Relaxed structures: RuIrGa2

In RuIrGa2, every Ir atom was replaced by Cu, Pd or Pt. Each began in the structure of RuIrGa2, and the atoms and the lattice relaxed within its symmetry.

RuIrGa2 (P4/mmm), relaxed in LAK (VASP):
{"group": "P4/mmm", "cell": {"a": 4.293, "c": 3.052}, "sites": [["Ga", "2e", 0, 0.5, 0.5], ["Ir", "1c", 0.5, 0.5, 0], ["Ru", "1a", 0, 0, 0]]}

RuIrGa2 (P4/mmm), relaxed in MS1 (VASP):
{"group": "P4/mmm", "cell": {"a": 4.23, "c": 3.012}, "sites": [["Ga", "2e", 0, 0.5, 0.5], ["Ir", "1c", 0.5, 0.5, 0], ["Ru", "1a", 0, 0, 0]]}

RuCuGa2 (P4/mmm), unstable to distortion according to a learned potential, relaxed in r2SCAN (VASP):
{"group": "P4/mmm", "cell": {"a": 4.187, "c": 3.043}, "sites": [["Cu", "1c", 0.5, 0.5, 0], ["Ga", "2e", 0, 0.5, 0.5], ["Ru", "1a", 0, 0, 0]]}

RuCuGa2 (P4/mmm), unstable to distortion according to a learned potential, relaxed in MS1 (VASP):
{"group": "P4/mmm", "cell": {"a": 4.177, "c": 3.034}, "sites": [["Cu", "1c", 0.5, 0.5, 0], ["Ga", "2e", 0, 0.5, 0.5], ["Ru", "1a", 0, 0, 0]]}

RuPdGa2 (P4/mmm), relaxed in r2SCAN (VASP):
{"group": "P4/mmm", "cell": {"a": 4.245, "c": 3.087}, "sites": [["Ga", "2e", 0, 0.5, 0.5], ["Pd", "1c", 0.5, 0.5, 0], ["Ru", "1a", 0, 0, 0]]}

RuPdGa2 (P4/mmm), relaxed in PBEsol (VASP):
{"group": "P4/mmm", "cell": {"a": 4.229, "c": 3.074}, "sites": [["Ga", "2e", 0, 0.5, 0.5], ["Pd", "1c", 0.5, 0.5, 0], ["Ru", "1a", 0, 0, 0]]}

RuPdGa2 (P4/mmm), relaxed in MS1 (VASP):
{"group": "P4/mmm", "cell": {"a": 4.206, "c": 3.101}, "sites": [["Ga", "2e", 0, 0.5, 0.5], ["Pd", "1c", 0.5, 0.5, 0], ["Ru", "1a", 0, 0, 0]]}

RuPtGa2 (P4/mmm), relaxed in LAK (VASP):
{"group": "P4/mmm", "cell": {"a": 4.25, "c": 3.222}, "sites": [["Ga", "2e", 0, 0.5, 0.5], ["Pt", "1c", 0.5, 0.5, 0], ["Ru", "1a", 0, 0, 0]]}

RuPtGa2 (P4/mmm), relaxed in MS1 (VASP):
{"group": "P4/mmm", "cell": {"a": 4.181, "c": 3.156}, "sites": [["Ga", "2e", 0, 0.5, 0.5], ["Pt", "1c", 0.5, 0.5, 0], ["Ru", "1a", 0, 0, 0]]}

RuCuGa2 (P4/mmm), held on the lattice of RuIrGa2, relaxed in r2SCAN (VASP):
{"group": "P4/mmm", "cell": {"a": 4.25, "c": 3.022}, "sites": [["Cu", "1c", 0.5, 0.5, 0], ["Ga", "2e", 0, 0.5, 0.5], ["Ru", "1a", 0, 0, 0]]}

RuCuGa2 (P4/mmm), held on the lattice of RuIrGa2, relaxed in MS1 (VASP):
{"group": "P4/mmm", "cell": {"a": 4.23, "c": 3.011}, "sites": [["Cu", "1c", 0.5, 0.5, 0], ["Ga", "2e", 0, 0.5, 0.5], ["Ru", "1a", 0, 0, 0]]}
